WMoCo3Ir3 (P3m1)

WMoCo3Ir3 was modelled from WMoCo6 (P-6m2; itself made from WCo3 by substitution) by making a 2 + 2 superlattice of Co and Ir (0001) planes.

VASP relaxed the cell in PBEsol, with PBE PAW potentials (Co, Mo_sv, W_sv, Ir), a 450 eV cutoff, Gaussian smearing of 0.1 eV. A copy was also relaxed with the machine-learned potential PET-OMat-S.

Computing times, on virtual CPUs of a shared server
Method | k-points | One run
PBEsol (VASP) | 7×7×4 | 5.1 min on 16 CPUs
PET-OMat-S | n/a | under 1 s on 1 CPU
One run is the wall time to compute the 16-atom cell from scratch, at fixed geometry with those k-points, plus any analysis of its bands, orbitals and charges, which differs between methods.

The density of states is a broadened average over interpolated bands, and can be 20% or more from the value at the Fermi level itself. The spins were started parallel, and another order may lie lower.

Property | PBEsol | PET-OMat-S
Formation energy (eV/atom) | −0.188 | −0.185
Spin moment per atom (μB) | 0.11 | n/a
Volume per atom (Å³) | 12.89 | 13.32
Bulk modulus (GPa) | n/a | 286
Density of states within 0.4 eV of E_F (states/eV per atom) | 0.79 | n/a

It has no band gap in PBEsol, and the states at the Fermi level are mainly Co d and Ir d.

At 0 K, PET-OMat-S finds no imaginary vibration in a supercell of 64 atoms.

data_WMoCo3Ir3
_symmetry_space_group_name_H-M 'P3m1'
_symmetry_Int_Tables_number 156
_cell_length_a 5.343
_cell_length_b 5.343
_cell_length_c 8.345
_cell_angle_alpha 90
_cell_angle_beta 90
_cell_angle_gamma 120
loop_
_atom_site_label
_atom_site_fract_x
_atom_site_fract_y
_atom_site_fract_z
Ir1 0.0019 0.501 0.9907
Co1 0.0066 0.5033 0.507
Ir2 0.1685 0.3371 0.2591
Co2 0.1707 0.3414 0.7433
Mo1 0.6667 0.3333 0.2613
Mo2 0.6667 0.3333 0.7347
W1 0 0 0.9887
W2 0 0 0.5149